Relaxed structures: VWCr2

In VWCr2, one W atom in 8 was replaced by Zr, Mo or Hf. All runs used one cell of 32 atoms, in which the atoms and the lattice relaxed.

VWCr2 (P4/mmm), relaxed in r2SCAN:
{"group": "P4/mmm", "cell": {"a": 4.182, "c": 2.964}, "sites": [["Cr", "2e", 0, 0.5, 0.5], ["V", "1a", 0, 0, 0], ["W", "1c", 0.5, 0.5, 0]]}

VWCr2 (P4/mmm), relaxed in PBEsol:
{"group": "P4/mmm", "cell": {"a": 4.158, "c": 2.948}, "sites": [["Cr", "2e", 0, 0.5, 0.5], ["V", "1a", 0, 0, 0], ["W", "1c", 0.5, 0.5, 0]]}

VWCr2 (P4/mmm), relaxed in r2SCAN+SOC:
{"group": "P4/mmm", "cell": {"a": 4.182, "c": 2.962}, "sites": [["Cr", "2e", 0, 0.5, 0.5], ["V", "1a", 0, 0, 0], ["W", "1c", 0.5, 0.5, 0]]}

VWCr2 (P4/mmm), relaxed in HSE06:
{"group": "P4/mmm", "cell": {"a": 4.162, "c": 2.951}, "sites": [["Cr", "2e", 0, 0.5, 0.5], ["V", "1a", 0, 0, 0], ["W", "1c", 0.5, 0.5, 0]]}

Zr substituting for W in VWCr2 (P4/mmm), 1 in 8, relaxed in r2SCAN:
{"group": "I4/mmm", "cell": {"a": 8.392, "c": 11.914}, "sites": [["Cr", "16n", 0, 0.2492, 0.1242], ["Cr", "16n", 0, 0.2543, 0.372], ["V", "8f", 0.25, 0.25, 0.25], ["V", "8h", 0.2478, 0.2478, 0], ["W", "2a", 0, 0, 0], ["W", "4c", 0, 0.5, 0], ["W", "4d", 0, 0.5, 0.25], ["W", "4e", 0, 0, 0.2483], ["Zr", "2b", 0, 0, 0.5]]}

Zr substituting for W in VWCr2 (P4/mmm), 1 in 8, relaxed in PBEsol:
{"group": "I4/mmm", "cell": {"a": 8.344, "c": 11.845}, "sites": [["Cr", "16n", 0, 0.2493, 0.1242], ["Cr", "16n", 0, 0.2538, 0.3723], ["V", "8f", 0.25, 0.25, 0.25], ["V", "8h", 0.2478, 0.2478, 0], ["W", "2a", 0, 0, 0], ["W", "4c", 0, 0.5, 0], ["W", "4d", 0, 0.5, 0.25], ["W", "4e", 0, 0, 0.2483], ["Zr", "2b", 0, 0, 0.5]]}

Zr substituting for W in VWCr2 (P4/mmm), 1 in 8, relaxed in r2SCAN+SOC:
{"group": "I4/mmm", "cell": {"a": 8.39, "c": 11.917}, "sites": [["Cr", "16n", 0, 0.2492, 0.1242], ["Cr", "16n", 0, 0.2543, 0.372], ["V", "8f", 0.25, 0.25, 0.25], ["V", "8h", 0.2477, 0.2477, 0], ["W", "2a", 0, 0, 0], ["W", "4c", 0, 0.5, 0], ["W", "4d", 0, 0.5, 0.25], ["W", "4e", 0, 0, 0.2482], ["Zr", "2b", 0, 0, 0.5]]}

Zr substituting for W in VWCr2 (P4/mmm), 1 in 8, relaxed in HSE06:
{"group": "I4/mmm", "cell": {"a": 8.353, "c": 11.858}, "sites": [["Cr", "16n", 0, 0.249, 0.124], ["Cr", "16n", 0, 0.2546, 0.3718], ["V", "8f", 0.25, 0.25, 0.25], ["V", "8h", 0.2478, 0.2478, 0], ["W", "2a", 0, 0, 0], ["W", "4c", 0, 0.5, 0], ["W", "4d", 0, 0.5, 0.25], ["W", "4e", 0, 0, 0.2484], ["Zr", "2b", 0, 0, 0.5]]}

Mo substituting for W in VWCr2 (P4/mmm), 1 in 8, relaxed in r2SCAN:
{"group": "I4/mmm", "cell": {"a": 8.361, "c": 11.855}, "sites": [["Cr", "16n", 0, 0.2496, 0.3752], ["Cr", "16n", 0, 0.2501, 0.125], ["Mo", "2b", 0, 0, 0.5], ["V", "8f", 0.25, 0.25, 0.25], ["V", "8h", 0.2497, 0.2497, 0], ["W", "2a", 0, 0, 0], ["W", "4c", 0, 0.5, 0], ["W", "4d", 0, 0.5, 0.25], ["W", "4e", 0, 0, 0.2498]]}

Mo substituting for W in VWCr2 (P4/mmm), 1 in 8, relaxed in PBEsol:
{"group": "I4/mmm", "cell": {"a": 8.314, "c": 11.79}, "sites": [["Cr", "16n", 0, 0.2495, 0.1248], ["Cr", "16n", 0, 0.2501, 0.375], ["Mo", "2a", 0, 0, 0], ["V", "8f", 0.25, 0.25, 0.25], ["V", "8h", 0.2498, 0.2498, 0.5], ["W", "2b", 0, 0, 0.5], ["W", "4c", 0, 0.5, 0], ["W", "4d", 0, 0.5, 0.25], ["W", "4e", 0, 0, 0.2501]]}

Mo substituting for W in VWCr2 (P4/mmm), 1 in 8, relaxed in r2SCAN+SOC:
{"group": "I4/mmm", "cell": {"a": 8.361, "c": 11.847}, "sites": [["Cr", "16n", 0, 0.2496, 0.3752], ["Cr", "16n", 0, 0.2501, 0.125], ["Mo", "2b", 0, 0, 0.5], ["V", "8f", 0.25, 0.25, 0.25], ["V", "8h", 0.2496, 0.2496, 0], ["W", "2a", 0, 0, 0], ["W", "4c", 0, 0.5, 0], ["W", "4d", 0, 0.5, 0.25], ["W", "4e", 0, 0, 0.2497]]}

Mo substituting for W in VWCr2 (P4/mmm), 1 in 8, relaxed in HSE06:
{"group": "I4/mmm", "cell": {"a": 8.32, "c": 11.801}, "sites": [["Cr", "16n", 0, 0.2494, 0.1247], ["Cr", "16n", 0, 0.2501, 0.3749], ["Mo", "2a", 0, 0, 0], ["V", "8f", 0.25, 0.25, 0.25], ["V", "8h", 0.2497, 0.2497, 0.5], ["W", "2b", 0, 0, 0.5], ["W", "4c", 0, 0.5, 0], ["W", "4d", 0, 0.5, 0.25], ["W", "4e", 0, 0, 0.2502]]}

Hf substituting for W in VWCr2 (P4/mmm), 1 in 8, relaxed in r2SCAN:
{"group": "I4/mmm", "cell": {"a": 8.389, "c": 11.906}, "sites": [["Cr", "16n", 0, 0.2491, 0.3758], ["Cr", "16n", 0, 0.2543, 0.1278], ["Hf", "2a", 0, 0, 0], ["V", "8f", 0.25, 0.25, 0.25], ["V", "8h", 0.2487, 0.2487, 0.5], ["W", "2b", 0, 0, 0.5], ["W", "4c", 0, 0.5, 0], ["W", "4d", 0, 0.5, 0.25], ["W", "4e", 0, 0, 0.2509]]}

Hf substituting for W in VWCr2 (P4/mmm), 1 in 8, relaxed in PBEsol:
{"group": "I4/mmm", "cell": {"a": 8.341, "c": 11.838}, "sites": [["Cr", "16n", 0, 0.2492, 0.1243], ["Cr", "16n", 0, 0.2539, 0.3724], ["Hf", "2b", 0, 0, 0.5], ["V", "8f", 0.25, 0.25, 0.25], ["V", "8h", 0.2486, 0.2486, 0], ["W", "2a", 0, 0, 0], ["W", "4c", 0, 0.5, 0], ["W", "4d", 0, 0.5, 0.25], ["W", "4e", 0, 0, 0.2491]]}

Hf substituting for W in VWCr2 (P4/mmm), 1 in 8, relaxed in r2SCAN+SOC:
{"group": "I4/mmm", "cell": {"a": 8.387, "c": 11.906}, "sites": [["Cr", "16n", 0, 0.2492, 0.1243], ["Cr", "16n", 0, 0.2542, 0.3722], ["Hf", "2b", 0, 0, 0.5], ["V", "8f", 0.25, 0.25, 0.25], ["V", "8h", 0.2487, 0.2487, 0], ["W", "2a", 0, 0, 0], ["W", "4c", 0, 0.5, 0], ["W", "4d", 0, 0.5, 0.25], ["W", "4e", 0, 0, 0.2491]]}

Hf substituting for W in VWCr2 (P4/mmm), 1 in 8, relaxed in HSE06:
{"group": "I4/mmm", "cell": {"a": 8.352, "c": 11.852}, "sites": [["Cr", "16n", 0, 0.2489, 0.124], ["Cr", "16n", 0, 0.2547, 0.3719], ["Hf", "2b", 0, 0, 0.5], ["V", "8f", 0.25, 0.25, 0.25], ["V", "8h", 0.2486, 0.2486, 0], ["W", "2a", 0, 0, 0], ["W", "4c", 0, 0.5, 0], ["W", "4d", 0, 0.5, 0.25], ["W", "4e", 0, 0, 0.249]]}
